Computed properties of Mn3HgSeSTe2 (P3m1)

Mn3HgSeSTe2 was derived from Cd3HgSe2Te2 (P3m1; itself made from CdTe by substitution) by making a 1 + 1 superlattice of Se and S (0001) planes, then replacing Cd by Mn.

PBEsol: plane-wave DFT (VASP), gave the structure
MACE-MPA-0: machine-learned potential, relaxed for itself

Computing times, on virtual CPUs of a shared server
Method | k-points | One run
PBEsol (VASP) | 10×10×3 | 5.2 min on 4 CPUs
MACE-MPA-0 | n/a | under 1 s on 1 CPU
One run is the wall time to compute the 8-atom cell from scratch, at fixed geometry with those k-points, plus any analysis of its bands, orbitals and charges, which differs between methods.

The density of states is a broadened average over interpolated bands, and can be 20% or more from the value at the Fermi level itself. The orbitals' densities at the program's own Fermi level add up to more than the PBEsol density of states. Two such values in three are over 10% too low, and some by half. The formation energy's elemental references include antiferromagnetic fcc Mn and the S8 molecule. The spins were started parallel, and another order may lie lower.

Property | PBEsol | MACE-MPA-0
Formation energy (eV/atom) | −0.078 | −0.263
Spin moment per atom (μB) | 1.85 | n/a
Volume per atom (Å³) | 27.24 | 29.81
Bulk modulus (GPa) | n/a | 38
Density of states at E_F (states/eV per atom) | 0.31 | n/a

It has no band gap in PBEsol, and the states at the Fermi level are mainly Mn d.

At 0 K, MACE-MPA-0 finds no imaginary vibration in a supercell of 32 atoms.

The crystal is trigonal (P3m1). Its primitive cell in POSCAR format:
Mn3HgSeSTe2
1.0
4.2623 0 0
-2.1311 3.6912 0
0 0 13.8493
S Se Mn Te Hg
1 1 3 2 1
Direct
0 0 0.5589
0 0 0.0503
0.6667 0.3333 0.0036
0 0 0.7293
0.6667 0.3333 0.5278
0.6667 0.3333 0.8062
0.6667 0.3333 0.3327
0 0 0.2412